Relaxed structures: ScInGaN3

In ScInGaN3, every Ga atom was replaced by Al or Y. Each began in the structure of ScInGaN3, and the atoms and the lattice relaxed within its symmetry.

ScInAlN3 (P3m1), held on the lattice of ScInGaN3, relaxed in PBE (VASP):
{"group": "P3m1", "cell": {"a": 3.203, "c": 7.733}, "sites": [["Al", "1c", "2/3", "1/3", 0.6628], ["In", "1a", 0, 0, 0.9961], ["N", "1a", 0, 0, 0.5134], ["N", "1b", "1/3", "2/3", 0.8054], ["N", "1c", "2/3", "1/3", 0.1778], ["Sc", "1b", "1/3", "2/3", 0.3444]]}
